Crystal record: MnRhNiPb (F-43m)

This crystal was built from MnRhNiSn (F-43m; itself made from Ni2MnSn by substitution) by replacing Sn by Pb.

Structure relaxed by PBEsol in the program Quantum ESPRESSO. Relaxed separately: the machine-learned potential PET-OMat-S and r2SCAN (VASP).

Computing times, on virtual CPUs of a shared server
Method | k-points | One run
PBEsol (Quantum ESPRESSO) | 10×10×10 | 1.7 min on 6 CPUs
r2SCAN (VASP) | 10×10×10 | not given
PET-OMat-S | n/a | under 1 s on 1 CPU
One run is the wall time to compute the 4-atom cell from scratch, at fixed geometry with those k-points, plus any analysis of its bands, orbitals and charges, which differs between methods.

A machine-learned potential finds that this structure, once disturbed, distorts and gains at least 23 meV per atom. The density of states is a broadened average over interpolated bands, and can be 20% or more from the value at the Fermi level itself. The formation energy's elemental references include antiferromagnetic fcc Mn. The Fermi velocity is from interpolated bands, which at times puts it 10 to 20% too low. The spins were started parallel, and another order may lie lower.

The crystal is cubic (F-43m). Its primitive cell in POSCAR format:
MnRhNiPb
1.0
0 3.1033 3.1033
3.1033 0 3.1033
3.1033 3.1033 0
Mn Ni Rh Pb
1 1 1 1
Direct
0 0 0
0.25 0.25 0.25
0.75 0.75 0.75
0.5 0.5 0.5

Formation energy (eV/atom): PBEsol gives 0.080, PET-OMat-S gives 0.055
Spin moment per atom (μB): PBEsol gives 1.07, r2SCAN gives 1.25
Volume per atom (Å³): PBEsol gives 14.94, PET-OMat-S gives 15.67, r2SCAN gives 15.51
Density of states at E_F (states/eV per atom): PBEsol gives 0.77, r2SCAN gives 0.76
Highest phonon at Γ (cm⁻¹): PET-OMat-S gives 177
Mean Fermi velocity (10⁵ m/s): PBEsol gives 4.0, r2SCAN gives 3.9

It has no band gap in PBEsol, and the states at the Fermi level are mainly Ni d and Rh d.

At 0 K, local-orbital RPBE in the program SIESTA finds no imaginary vibration at the zone centre, though PET-OMat-S finds it unstable against strain. In PBEsol it is unstable against its elements.